Relaxed structures from a DFT study of S on N's site in Si3N4 (P63/m)

They can include metastable forms and reference structures, such as a clean host or a free molecule. Learned potentials proposed many of the starting structures, and made any amorphous part.

A periodic cell (N47SSi36, charge +1), relaxed in r2SCAN:
84
Lattice="3.8028 -6.5866 5.8122 -7.6055 0 5.8122 -3.8028 -6.5866 -5.8122" pbc="T T T"
N -2.783 -8.785 -2.167
N -6.237 -6.415 -2.162
N -2.409 -4.557 -2.207
N -1.026 -11.129 -0.759
N -1.517 -6.733 -0.756
Si -3.637 -9.286 -0.745
N -5.203 -8.576 -0.731
N -8.992 -6.815 -0.733
Si -6.211 -5.46 -0.722
Si -1.601 -5 -0.742
N -4.812 -4.434 -0.732
N -1.364 -1.962 -0.732
Si -0.231 -10.873 0.726
N -7.607 -8.789 0.736
S 0.001 -8.791 0.735
N -2.891 -8.749 0.724
Si -6.019 -8.122 0.731
Si -8.977 -7.746 0.731
Si -1.692 -7.554 0.726
N -6.183 -6.4 0.733
N -2.425 -4.581 0.725
Si -4.025 -3.912 0.724
N -3.802 -2.202 0.713
Si -2.211 -1.539 0.723
Si -2.478 -12.072 2.199
Si -5.415 -11.666 2.179
N -1.022 -11.13 2.21
N -3.821 -10.997 2.178
Si -3.627 -9.289 2.196
N -5.197 -8.571 2.196
N -8.999 -6.812 2.198
N -1.521 -6.734 2.208
Si -6.21 -5.452 2.179
Si 1.381 -5.4 2.194
Si -9.163 -5.095 2.196
Si -1.605 -5.002 2.196
N -7.588 -4.408 2.178
N -4.818 -4.425 2.178
N -0.001 -4.378 2.178
Si -7.325 -2.707 2.194
Si 0.215 -2.663 2.179
N -1.371 -1.971 2.178
N -6.221 -11.202 3.645
Si -7.809 -10.511 3.642
Si -0.218 -10.508 3.627
N -2.737 -8.82 3.605
N 0.001 -8.789 3.621
Si -6.012 -8.103 3.643
Si 1.599 -8.118 3.626
Si -8.997 -7.754 3.645
Si -1.381 -7.742 3.626
N -6.21 -6.383 3.644
N 1.341 -6.405 3.603
N -2.431 -4.576 3.648
Si -4.021 -3.904 3.629
N -6.544 -2.204 3.648
N -3.803 -2.203 3.604
Si -2.221 -1.541 3.629
Si -5.167 -1.164 3.627
N -7.605 -8.788 3.672
Si -5.358 -11.691 5.066
N -3.784 -10.997 5.088
Si -3.523 -9.299 5.071
N -5.065 -8.504 5.054
N -1.427 -6.797 5.079
Si 1.32 -5.484 5.067
Si -6.218 -5.394 5.067
Si -1.619 -5.072 5.091
N -7.605 -4.376 5.087
N -4.821 -4.392 5.08
N -0.021 -4.41 5.088
Si -7.381 -2.66 5.09
N -6.197 -11.317 6.535
N -2.748 -8.792 6.537
Si -5.687 -7.946 6.538
Si -1.369 -7.742 6.534
N 1.375 -6.403 6.537
N -6.127 -6.31 6.534
N -2.446 -4.629 6.545
Si -4.021 -3.912 6.542
N -6.584 -2.164 6.545
N -5.065 -8.502 8.021
N -1.416 -6.798 7.989
N -4.819 -4.398 8.008

A periodic cell (N47SSi36, charge -1), relaxed in r2SCAN:
84
Lattice="3.8028 -6.5866 5.8122 -7.6055 0 5.8122 -3.8028 -6.5866 -5.8122" pbc="T T T"
N -2.795 -8.741 -2.17
N -6.302 -6.405 -2.156
N -2.374 -4.55 -2.214
N -1.475 -6.729 -0.752
N -4.781 -4.443 -0.756
N -0.994 -11.248 -0.742
Si -3.636 -9.235 -0.734
N -5.219 -8.549 -0.739
N -8.969 -6.784 -0.731
Si -6.198 -5.436 -0.731
Si -1.591 -5.005 -0.748
N -1.374 -1.941 -0.731
Si -0.13 -12.07 0.727
S -0.043 -8.96 0.734
N -7.618 -8.768 0.731
N -2.911 -8.668 0.719
Si -6.033 -8.098 0.729
Si -8.999 -7.714 0.734
Si -1.553 -7.609 0.725
N -6.18 -6.373 0.73
N -2.411 -4.568 0.718
Si -4.008 -3.901 0.698
N -3.802 -2.19 0.715
Si -2.214 -1.491 0.72
Si -2.491 -12.031 2.203
Si -5.411 -11.632 2.193
N -0.987 -11.243 2.195
N -3.826 -10.945 2.184
Si -3.625 -9.236 2.18
N -5.211 -8.546 2.192
N -8.961 -6.785 2.203
N -1.49 -6.727 2.2
Si -6.196 -5.428 2.179
Si 1.374 -5.4 2.195
Si -9.121 -5.048 2.174
Si -1.599 -5.007 2.186
N -7.546 -4.362 2.192
N -4.794 -4.419 2.166
N -0.004 -4.357 2.184
Si -7.344 -2.651 2.191
Si 0.209 -2.642 2.178
N -1.384 -1.949 2.176
Si -0.207 -10.544 3.545
N -2.759 -8.764 3.605
N -0.013 -8.803 3.635
Si -6.028 -8.101 3.649
Si 1.574 -8.109 3.623
Si -8.981 -7.737 3.643
Si -1.369 -7.728 3.619
N -6.202 -6.368 3.639
N 1.268 -6.404 3.601
N -2.432 -4.571 3.641
Si -4.019 -3.896 3.627
N -3.818 -2.195 3.603
Si -2.242 -1.518 3.624
Si -5.171 -1.133 3.636
N -6.191 -11.173 3.662
Si -7.813 -10.544 3.725
N -7.614 -8.797 3.657
N -6.559 -2.163 3.652
Si -5.317 -11.637 5.095
N -3.743 -10.949 5.081
Si -3.541 -9.242 5.075
N -5.09 -8.476 5.067
N -1.437 -6.774 5.076
Si -6.22 -5.39 5.076
Si 1.301 -5.45 5.061
Si -1.618 -5.047 5.091
N -7.6 -4.357 5.083
N -4.813 -4.391 5.084
N -0.032 -4.359 5.078
Si -7.388 -2.64 5.095
N -6.114 -11.227 6.54
N -2.746 -8.755 6.538
Si -5.854 -7.997 6.542
Si -1.358 -7.714 6.535
N 1.21 -6.383 6.539
N -6.152 -6.306 6.534
N -6.55 -2.213 6.548
N -2.444 -4.601 6.55
Si -4.031 -3.894 6.565
N -5.087 -8.469 8.017
N -1.429 -6.772 7.994
N -4.809 -4.412 8.034

A periodic cell (N47SSi36, atomic moments summing to 0.5 μB), relaxed in r2SCAN:
84
Lattice="3.8028 -6.5866 5.8122 -7.6055 0 5.8122 -3.8028 -6.5866 -5.8122" pbc="T T T"
N -2.781 -8.802 -2.157
N -6.206 -6.417 -2.166
N -2.382 -4.506 -2.217
Si -1.403 -7.746 -2.122
N -1.605 -6.697 -0.759
Si -1.569 -4.977 -0.763
N -0.999 -11.119 -0.745
Si -3.63 -9.329 -0.737
N -5.192 -8.587 -0.733
N -8.991 -6.816 -0.728
Si -6.198 -5.464 -0.723
N -4.789 -4.446 -0.733
N -1.355 -1.973 -0.736
Si -0.196 -10.725 0.728
N -7.596 -8.789 0.731
N -2.887 -8.819 0.726
S -0.105 -8.688 0.735
Si -6.003 -8.127 0.732
Si -8.967 -7.743 0.745
Si -2.446 -7.135 0.725
N -6.188 -6.404 0.734
N -2.379 -4.542 0.726
Si -4.005 -3.916 0.72
N -3.793 -2.205 0.715
Si -2.199 -1.547 0.72
Si -2.436 -12.076 2.188
Si -5.407 -11.684 2.181
N -0.995 -11.126 2.201
N -3.81 -11.035 2.183
Si -3.626 -9.333 2.19
N -5.193 -8.59 2.2
N -9.009 -6.81 2.215
N -1.612 -6.705 2.214
Si -6.196 -5.454 2.181
Si 1.413 -5.419 2.183
Si -9.161 -5.084 2.188
Si -1.572 -4.987 2.216
N -7.572 -4.411 2.18
N -4.792 -4.435 2.176
N 0.032 -4.386 2.182
Si -7.337 -2.703 2.187
Si 0.233 -2.669 2.184
N -1.359 -1.982 2.177
N -6.212 -11.206 3.642
Si -7.803 -10.505 3.65
Si -0.207 -10.496 3.618
N -2.751 -8.842 3.601
N -0.007 -8.776 3.637
Si -6.011 -8.114 3.649
Si 1.6 -8.127 3.618
Si -1.407 -7.745 3.58
N -6.188 -6.387 3.644
N 1.378 -6.407 3.606
Si -4.003 -3.897 3.63
N -6.545 -2.201 3.641
N -3.798 -2.195 3.603
Si -2.208 -1.546 3.629
Si -5.167 -1.164 3.628
N -7.607 -8.782 3.655
N -2.401 -4.528 3.661
Si -5.357 -11.686 5.074
N -3.774 -11.007 5.085
Si -3.536 -9.301 5.07
N -5.082 -8.533 5.061
N -1.449 -6.813 5.062
Si 1.364 -5.487 5.073
Si -6.188 -5.412 5.079
Si -1.61 -5.089 5.091
N -7.569 -4.379 5.083
N -4.801 -4.389 5.076
N -0.008 -4.446 5.086
Si -7.367 -2.662 5.089
N -6.187 -11.293 6.533
N -2.743 -8.809 6.532
Si -5.796 -8.017 6.537
Si -1.371 -7.755 6.519
N 1.391 -6.418 6.535
N -6.071 -6.322 6.534
N -2.431 -4.633 6.547
Si -4.005 -3.913 6.543
N -6.571 -2.168 6.547
N -5.078 -8.523 8.012
N -1.423 -6.815 7.981
N -4.802 -4.395 8.008

A periodic cell (N47SSi36, charge +1), relaxed in r2SCAN:
84
Lattice="3.8028 -6.5866 5.8122 -7.6055 0 5.8122 -3.8028 -6.5866 -5.8122" pbc="T T T"
N -2.763 -8.759 -2.181
N -6.17 -6.397 -2.17
N -2.434 -4.597 -2.135
N -1.17 -10.899 -0.787
Si -3.566 -9.305 -0.751
N -8.907 -6.836 -0.766
N -5.115 -8.541 -0.712
N -1.454 -6.751 -0.73
Si -6.184 -5.444 -0.721
Si -1.59 -5.02 -0.688
N -4.803 -4.409 -0.714
N -1.362 -1.969 -0.735
Si -0.812 -10.139 0.726
N -2.603 -8.939 0.733
N -7.562 -8.792 0.728
N -0.038 -8.645 0.732
Si -5.98 -8.109 0.727
Si -8.931 -7.743 0.724
Si -1.391 -7.604 0.741
N -6.168 -6.386 0.731
Si -4.003 -3.902 0.734
N -3.787 -2.193 0.713
Si -2.194 -1.521 0.723
N -2.412 -4.579 0.754
Si -2.469 -12.051 2.198
N -3.846 -11.01 2.174
N -1.172 -10.899 2.239
Si -3.578 -9.312 2.206
N -5.127 -8.547 2.171
N -8.913 -6.826 2.214
N -1.468 -6.745 2.207
Si -6.187 -5.442 2.181
Si 1.395 -5.421 2.173
Si -1.583 -5.015 2.203
N -7.572 -4.392 2.192
N -4.807 -4.408 2.18
N 0.019 -4.376 2.185
Si -7.385 -2.669 2.179
Si 0.242 -2.658 2.169
N -1.347 -1.967 2.173
Si -9.101 -5.121 2.341
N -6.255 -11.245 3.577
Si -7.826 -10.495 3.627
Si -0.227 -10.48 3.636
N -2.786 -8.765 3.64
N -0.005 -8.77 3.614
Si -5.984 -8.108 3.633
Si 1.595 -8.117 3.625
Si -1.391 -7.736 3.636
N -6.173 -6.385 3.639
N 1.414 -6.393 3.613
N -2.423 -4.596 3.644
Si -4.004 -3.913 3.631
N -6.571 -2.171 3.624
N -3.76 -2.211 3.615
Si -2.171 -1.533 3.635
Si -5.144 -1.192 3.604
N -7.573 -8.79 3.662
Si -8.958 -7.759 3.656
Si -5.298 -11.724 4.917
N -3.771 -10.985 5.069
Si -3.585 -9.263 5.093
N -5.181 -8.588 5.096
N -1.411 -6.8 5.083
Si 1.333 -5.461 5.061
Si -6.212 -5.422 5.083
Si -1.616 -5.082 5.081
N -7.595 -4.378 5.09
N -4.825 -4.391 5.077
N -0.032 -4.414 5.089
Si -7.373 -2.657 5.084
S -6.571 -11.445 6.534
N -2.776 -8.774 6.538
Si -6.006 -8.093 6.537
Si -1.37 -7.758 6.525
N -6.178 -6.369 6.534
N 1.417 -6.38 6.535
N -2.454 -4.645 6.516
Si -4.015 -3.911 6.529
N -6.555 -2.148 6.532
Si -1.626 -5.105 7.941
N -5.184 -8.585 7.981
N -1.39 -6.816 7.974
N -4.82 -4.395 7.982

A periodic cell (N47SSi36, charge -1), relaxed in r2SCAN:
84
Lattice="3.8028 -6.5866 5.8122 -7.6055 0 5.8122 -3.8028 -6.5866 -5.8122" pbc="T T T"
N -2.42 -4.623 -2.297
N -2.782 -8.69 -2.203
N -6.161 -6.376 -2.192
N -1.283 -10.787 -0.811
Si -1.581 -5.047 -0.807
Si -3.571 -9.237 -0.748
N -5.155 -8.531 -0.74
N -8.802 -6.815 -0.718
N -1.367 -6.778 -0.742
Si -6.174 -5.417 -0.735
N -4.759 -4.409 -0.733
N -1.349 -1.938 -0.719
S 0.351 -12.349 0.737
Si -0.54 -10.475 0.728
N -7.541 -8.821 0.722
N 0.017 -8.828 0.729
N -2.776 -8.733 0.721
Si -5.977 -8.093 0.722
Si -8.889 -7.758 0.725
Si -1.36 -7.723 0.713
N -6.136 -6.368 0.723
N -2.389 -4.606 0.69
Si -3.972 -3.902 0.715
N -3.783 -2.181 0.721
Si -2.205 -1.474 0.721
Si -9.123 -5.083 1.97
Si -2.525 -11.99 2.206
N -3.883 -10.945 2.192
Si -3.578 -9.247 2.189
N -5.161 -8.541 2.18
N -8.801 -6.814 2.171
N -1.366 -6.777 2.166
Si -6.178 -5.426 2.185
Si 1.393 -5.423 2.176
Si -1.567 -5.05 2.159
N -4.771 -4.408 2.165
N 0.024 -4.364 2.18
Si -7.348 -2.664 2.197
Si 0.238 -2.64 2.165
N -1.356 -1.951 2.155
Si -5.447 -11.652 2.262
N -1.278 -10.777 2.27
N -7.511 -4.363 2.254
Si -0.205 -10.479 3.606
N -7.573 -8.787 3.648
N 0.02 -8.76 3.634
N -2.797 -8.68 3.636
Si -5.987 -8.11 3.638
Si 1.611 -8.097 3.636
Si -8.936 -7.726 3.612
Si -1.365 -7.72 3.632
N -6.135 -6.384 3.642
N 1.404 -6.372 3.63
N -2.423 -4.633 3.622
Si -3.994 -3.911 3.624
N -3.764 -2.205 3.611
Si -2.184 -1.508 3.619
Si -7.828 -10.49 3.662
N -6.555 -2.129 3.652
Si -5.125 -1.14 3.653
N -6.258 -11.236 3.759
N -3.708 -10.947 5.015
Si -3.555 -9.248 5.087
N -5.164 -8.581 5.1
N -1.389 -6.778 5.089
Si -6.213 -5.428 5.08
Si 1.277 -5.407 5.065
Si -1.626 -5.065 5.105
N -7.588 -4.372 5.081
N -4.81 -4.405 5.082
N -0.07 -4.352 5.079
Si -7.363 -2.653 5.091
Si -5.325 -11.672 5.294
N -2.763 -8.727 6.547
Si -5.995 -8.13 6.544
N -6.193 -6.393 6.538
N 1.275 -6.341 6.538
Si -4.003 -3.925 6.545
N -6.525 -2.172 6.535
Si -1.356 -7.718 6.552
N -2.456 -4.669 6.574
N -5.152 -8.557 7.999
N -1.387 -6.781 8.016
N -4.809 -4.411 7.998

A periodic cell (N47SSi36, charge -3), relaxed in r2SCAN:
84
Lattice="3.8028 -6.5866 5.8122 -7.6055 0 5.8122 -3.8028 -6.5866 -5.8122" pbc="T T T"
S -3.528 -6.272 -4.811
N -2.772 -8.715 -2.206
N -6.147 -6.391 -2.204
N -2.457 -4.641 -2.233
N -8.815 -6.861 -0.794
Si -6.162 -5.419 -0.753
Si -1.617 -5.072 -0.811
N -1.059 -10.874 -0.674
Si -3.577 -9.221 -0.746
N -5.181 -8.553 -0.738
N -1.402 -6.788 -0.744
N -4.778 -4.388 -0.718
N -1.35 -1.952 -0.717
N -7.597 -8.787 0.716
N -2.814 -8.704 0.718
N -0.011 -8.734 0.734
Si -6.028 -8.095 0.721
Si -9.018 -7.688 0.732
Si -1.378 -7.727 0.707
N -6.16 -6.367 0.703
N -2.412 -4.62 0.713
Si -4 -3.913 0.734
N -3.789 -2.188 0.722
Si -2.199 -1.485 0.729
Si -0.087 -10.546 0.894
Si -9.455 -5.012 1.777
N -7.681 -4.345 2.113
Si -2.441 -11.973 2.192
Si -5.422 -11.66 2.238
N -3.849 -10.962 2.176
Si -3.584 -9.253 2.176
N -5.175 -8.544 2.176
N -8.745 -6.778 2.189
N -1.402 -6.774 2.171
Si -6.334 -5.414 2.158
Si 1.414 -5.415 2.198
Si -1.575 -5.057 2.166
N -4.847 -4.421 2.174
N 0.017 -4.393 2.2
Si -7.407 -2.671 2.168
Si 0.237 -2.674 2.161
N -1.386 -2.032 2.164
N -1.212 -10.779 2.269
Si -0.189 -10.47 3.618
N -2.803 -8.685 3.628
Si -6.001 -8.096 3.636
Si 1.612 -8.07 3.647
Si -8.923 -7.71 3.591
Si -1.372 -7.716 3.624
N -6.173 -6.367 3.633
N -2.425 -4.634 3.632
Si -4.017 -3.943 3.619
N -6.573 -2.184 3.626
N -3.776 -2.24 3.577
Si -2.2 -1.532 3.612
Si -5.145 -1.19 3.615
N -6.213 -11.252 3.728
Si -7.78 -10.506 3.719
N -7.568 -8.794 3.657
N 0.02 -8.737 3.655
N 1.428 -6.343 3.666
N -3.698 -10.955 4.98
Si -3.571 -9.254 5.077
N -5.162 -8.545 5.1
N -1.402 -6.771 5.084
Si -6.224 -5.426 5.084
Si 1.399 -5.368 5.117
Si -1.588 -5.049 5.103
N -7.616 -4.402 5.053
N -4.806 -4.424 5.089
N -0.007 -4.35 5.081
Si -7.373 -2.697 5.081
Si -5.276 -11.728 5.241
N -2.774 -8.73 6.532
Si -1.363 -7.727 6.533
N -6.179 -6.357 6.547
N 1.272 -6.353 6.546
N -6.482 -2.355 6.523
Si -6.032 -8.102 6.551
N -2.439 -4.63 6.562
Si -4.017 -3.891 6.56
N -5.147 -8.462 8.004
N -1.405 -6.799 7.993
N -4.781 -4.415 8.036

A periodic cell (N47SSi36, charge -2, atomic moments summing to 0.4 μB), relaxed in r2SCAN:
84
Lattice="3.8028 -6.5866 5.8122 -7.6055 0 5.8122 -3.8028 -6.5866 -5.8122" pbc="T T T"
S -3.534 -6.081 -4.712
N -2.444 -4.619 -2.271
N -2.772 -8.717 -2.204
N -6.153 -6.379 -2.204
Si -1.602 -5.061 -0.812
N -1.13 -10.878 -0.739
Si -3.578 -9.228 -0.746
N -5.172 -8.547 -0.748
N -8.857 -6.832 -0.747
N -1.391 -6.784 -0.748
Si -6.179 -5.421 -0.747
N -4.783 -4.395 -0.732
N -1.345 -1.938 -0.719
N -7.561 -8.816 0.705
N -0.009 -8.762 0.727
N -2.811 -8.704 0.714
Si -5.994 -8.102 0.717
Si -8.934 -7.749 0.723
Si -1.378 -7.726 0.713
N -6.149 -6.375 0.707
N -2.411 -4.615 0.693
Si -3.998 -3.908 0.72
N -3.791 -2.186 0.722
Si -2.207 -1.486 0.724
Si -0.242 -10.55 0.78
Si -9.302 -5.154 1.92
Si -2.453 -11.973 2.187
Si -5.419 -11.663 2.247
N -3.852 -10.959 2.186
Si -3.571 -9.256 2.179
N -5.168 -8.551 2.176
N -8.731 -6.842 2.19
N -1.395 -6.773 2.171
Si -6.266 -5.426 2.164
Si 1.4 -5.42 2.181
Si -1.577 -5.052 2.157
N -7.633 -4.38 2.161
N -4.825 -4.412 2.168
N 0.016 -4.38 2.181
Si -7.396 -2.685 2.176
Si 0.234 -2.66 2.162
N -1.383 -2.011 2.159
N -1.248 -10.727 2.254
Si -0.21 -10.457 3.608
N -2.801 -8.683 3.633
Si -5.99 -8.106 3.636
Si 1.612 -8.079 3.638
Si -8.919 -7.747 3.617
Si -1.372 -7.714 3.63
N -6.16 -6.378 3.631
N 1.412 -6.356 3.64
N -2.426 -4.627 3.625
Si -4.011 -3.924 3.62
N -6.572 -2.174 3.63
N -3.782 -2.215 3.6
Si -2.2 -1.519 3.61
Si -5.154 -1.164 3.633
N -6.233 -11.259 3.735
Si -7.796 -10.514 3.684
N -7.561 -8.809 3.657
N 0.022 -8.738 3.656
N -3.717 -10.947 5.021
Si -3.568 -9.243 5.082
N -5.161 -8.551 5.1
N -1.402 -6.774 5.089
Si -6.221 -5.431 5.077
Si 1.348 -5.391 5.087
Si -1.601 -5.055 5.1
N -7.606 -4.39 5.059
N -4.809 -4.419 5.084
N -0.028 -4.352 5.073
Si -7.37 -2.678 5.083
Si -5.315 -11.672 5.268
N -2.773 -8.74 6.543
Si -6.027 -8.112 6.541
Si -1.368 -7.728 6.543
N -6.189 -6.37 6.538
N 1.286 -6.352 6.534
Si -4.003 -3.921 6.548
N -6.502 -2.268 6.528
N -2.435 -4.648 6.568
N -5.162 -8.518 7.995
N -1.402 -6.796 8.002
N -4.793 -4.419 8.011

A periodic cell (N47SSi36, atomic moments summing to 0.4 μB), relaxed in r2SCAN:
84
Lattice="3.8028 -6.5866 5.8122 -7.6055 0 5.8122 -3.8028 -6.5866 -5.8122" pbc="T T T"
N -2.777 -8.715 -2.191
N -6.166 -6.381 -2.185
N -2.426 -4.619 -2.231
N -1.243 -10.822 -0.807
Si -1.582 -5.038 -0.757
Si -3.575 -9.256 -0.745
N -5.148 -8.535 -0.733
N -8.835 -6.839 -0.74
N -1.395 -6.767 -0.737
Si -6.179 -5.429 -0.729
N -4.78 -4.407 -0.721
N -1.35 -1.946 -0.727
Si -0.604 -10.335 0.728
N -7.544 -8.82 0.724
N -2.744 -8.78 0.726
N -0.009 -8.745 0.732
Si -5.978 -8.1 0.723
Si -8.894 -7.768 0.724
Si -1.387 -7.676 0.726
N -6.154 -6.376 0.725
N -2.397 -4.596 0.715
Si -3.983 -3.901 0.725
N -3.78 -2.184 0.718
Si -2.196 -1.491 0.722
Si -9.121 -5.116 2.136
Si -2.504 -12.005 2.204
Si -5.437 -11.669 2.207
N -3.869 -10.966 2.182
Si -3.583 -9.263 2.192
N -5.157 -8.545 2.18
N -8.837 -6.835 2.189
N -1.399 -6.762 2.184
Si -6.184 -5.435 2.182
Si 1.393 -5.42 2.176
Si -1.572 -5.036 2.178
N -7.543 -4.374 2.23
N -4.79 -4.407 2.171
N 0.023 -4.366 2.182
Si -7.366 -2.664 2.189
Si 0.241 -2.646 2.168
N -1.348 -1.952 2.161
N -1.244 -10.812 2.266
Si -7.827 -10.494 3.643
Si -0.214 -10.476 3.625
N 0.012 -8.763 3.63
N -2.796 -8.708 3.638
Si -5.989 -8.109 3.638
Si 1.605 -8.101 3.633
Si -8.943 -7.746 3.636
Si -1.374 -7.725 3.634
N -6.151 -6.384 3.641
N 1.409 -6.376 3.625
N -2.424 -4.623 3.631
Si -3.997 -3.915 3.626
N -3.76 -2.213 3.606
N -6.562 -2.145 3.637
Si -2.18 -1.516 3.622
Si -5.128 -1.168 3.626
N -6.255 -11.248 3.686
N -7.572 -8.793 3.657
N -3.739 -10.961 5.032
Si -5.319 -11.709 5.127
Si -3.57 -9.25 5.087
N -5.179 -8.592 5.102
N -1.389 -6.786 5.088
Si -6.213 -5.424 5.081
Si 1.299 -5.42 5.063
Si -1.621 -5.072 5.095
N -7.59 -4.372 5.085
N -4.816 -4.4 5.078
N -0.057 -4.373 5.087
Si -7.365 -2.653 5.087
S -7.003 -12.025 6.545
N -2.771 -8.746 6.542
Si -6.001 -8.105 6.542
Si -1.361 -7.736 6.539
N -6.186 -6.379 6.537
N 1.373 -6.348 6.537
Si -4.006 -3.928 6.536
N -6.538 -2.156 6.533
N -2.455 -4.667 6.551
N -5.172 -8.575 7.989
N -1.379 -6.796 7.996
N -4.812 -4.405 7.989

A periodic cell (N47SSi36, charge -5), relaxed in r2SCAN:
84
Lattice="3.8028 -6.5866 5.8122 -7.6055 0 5.8122 -3.8028 -6.5866 -5.8122" pbc="T T T"
S -3.523 -6.39 -4.996
N -2.787 -8.719 -2.189
N -6.172 -6.372 -2.207
N -2.442 -4.68 -2.133
N -8.818 -6.773 -0.807
Si -6.256 -5.388 -0.753
N -1.149 -10.877 -0.742
Si -3.586 -9.242 -0.734
N -5.188 -8.536 -0.731
N -1.377 -6.821 -0.697
Si -1.601 -5.107 -0.747
N -4.815 -4.39 -0.74
N -1.364 -2 -0.731
Si 0.206 -10.639 0.74
N -7.639 -8.728 0.719
N -2.811 -8.716 0.723
Si -6.063 -8.072 0.722
Si -1.34 -7.786 0.732
Si -9.141 -7.54 0.738
N -6.167 -6.341 0.712
N -2.42 -4.648 0.739
Si -4.001 -3.924 0.702
N -3.769 -2.201 0.705
Si -2.174 -1.474 0.718
N 0.043 -8.745 0.751
Si -9.322 -5.015 1.928
Si -2.421 -11.959 2.168
Si -5.429 -11.668 2.187
N -3.849 -10.963 2.151
N -1.152 -10.846 2.202
Si -3.593 -9.262 2.172
N -5.18 -8.528 2.169
N -1.4 -6.798 2.18
Si -6.291 -5.402 2.174
Si 1.416 -5.408 2.201
Si -1.584 -5.083 2.18
N -4.821 -4.408 2.164
N 0 -4.403 2.216
N -7.595 -4.321 2.231
Si -7.369 -2.651 2.189
Si 0.236 -2.68 2.17
N -1.388 -2.028 2.173
N -8.76 -6.776 2.279
N -6.246 -11.278 3.594
Si -0.177 -10.524 3.561
N 0.026 -8.775 3.642
N -2.797 -8.703 3.619
Si -5.999 -8.094 3.64
Si 1.609 -8.098 3.636
Si -1.358 -7.75 3.622
Si -8.919 -7.745 3.638
N -6.146 -6.362 3.637
N 1.398 -6.372 3.648
N -2.445 -4.649 3.624
Si -4.015 -3.913 3.612
N -6.558 -2.154 3.649
N -3.779 -2.213 3.581
Si -2.204 -1.505 3.617
Si -5.141 -1.132 3.637
Si -7.772 -10.531 3.725
N -7.556 -8.807 3.679
N -3.786 -10.915 5.027
Si -3.576 -9.243 5.081
N -5.124 -8.468 5.095
N -1.408 -6.789 5.072
Si -6.209 -5.418 5.085
Si 1.373 -5.375 5.094
Si -1.62 -5.064 5.091
N -7.611 -4.414 5.089
N -4.812 -4.394 5.073
N -0.051 -4.364 5.075
Si -7.366 -2.7 5.093
Si -5.505 -11.599 5.341
N -2.755 -8.734 6.535
Si -6.009 -8.086 6.547
Si -1.339 -7.74 6.527
N 1.243 -6.361 6.533
N -6.16 -6.341 6.549
N -2.469 -4.624 6.522
N -6.475 -2.39 6.538
Si -4.044 -3.834 6.557
N -5.117 -8.456 8.001
N -1.391 -6.808 7.964
N -4.808 -4.389 8.017

A periodic cell (N47SSi36, charge -4, atomic moments summing to 0.5 μB), relaxed in r2SCAN:
84
Lattice="3.8028 -6.5866 5.8122 -7.6055 0 5.8122 -3.8028 -6.5866 -5.8122" pbc="T T T"
S -3.543 -6.407 -5.023
N -2.78 -8.715 -2.192
N -6.178 -6.367 -2.203
N -2.461 -4.679 -2.083
N -8.829 -6.742 -0.8
N -1.093 -10.898 -0.739
Si -3.581 -9.234 -0.734
N -5.183 -8.531 -0.729
N -1.354 -6.831 -0.688
Si -6.274 -5.395 -0.746
Si -1.595 -5.116 -0.709
N -4.846 -4.379 -0.724
N -1.37 -2.009 -0.728
Si 0.225 -10.732 0.74
N 0.076 -8.814 0.744
N -7.646 -8.715 0.717
N -2.792 -8.727 0.722
Si -6.058 -8.069 0.721
Si -1.305 -7.824 0.733
Si -9.132 -7.556 0.734
N -6.181 -6.339 0.717
Si -4.014 -3.918 0.715
N -3.772 -2.198 0.714
Si -2.176 -1.477 0.722
N -2.437 -4.659 0.752
Si -9.343 -4.991 2.078
Si -2.405 -11.961 2.167
Si -5.41 -11.655 2.156
N -3.828 -10.956 2.156
N -1.099 -10.877 2.197
Si -3.588 -9.252 2.168
N -5.175 -8.524 2.164
N -1.374 -6.815 2.175
Si -6.296 -5.401 2.177
Si 1.407 -5.416 2.195
Si -1.585 -5.096 2.183
N -4.84 -4.395 2.173
N -0.003 -4.406 2.209
N -7.623 -4.324 2.217
Si 0.231 -2.682 2.173
Si -7.371 -2.644 2.191
N -1.39 -2.027 2.178
N -8.786 -6.744 2.265
N -6.252 -11.244 3.55
Si -0.202 -10.514 3.6
N -2.788 -8.716 3.621
Si -5.998 -8.088 3.633
Si 1.609 -8.096 3.641
Si -8.923 -7.729 3.634
Si -1.356 -7.749 3.627
N -6.157 -6.358 3.635
N 1.409 -6.37 3.648
N -2.447 -4.651 3.62
Si -4.018 -3.909 3.615
N -3.784 -2.203 3.597
Si -2.204 -1.502 3.62
Si -5.143 -1.121 3.637
Si -7.796 -10.51 3.682
N -7.563 -8.792 3.652
N 0.026 -8.776 3.651
N -6.558 -2.152 3.653
N -3.816 -10.918 5.047
Si -3.577 -9.238 5.082
N -5.128 -8.473 5.087
N -1.405 -6.785 5.073
Si -6.211 -5.421 5.088
Si 1.393 -5.375 5.094
Si -1.605 -5.058 5.08
N -7.611 -4.413 5.094
N -4.815 -4.394 5.075
N -0.03 -4.359 5.067
Si -7.37 -2.697 5.096
Si -5.527 -11.571 5.191
N -2.758 -8.737 6.537
Si -6 -8.094 6.546
Si -1.341 -7.737 6.528
N -6.169 -6.355 6.547
N 1.255 -6.358 6.533
N -2.456 -4.601 6.509
Si -4.043 -3.83 6.545
N -6.48 -2.376 6.541
N -5.122 -8.467 8.003
N -1.396 -6.796 7.964
N -4.819 -4.388 7.998
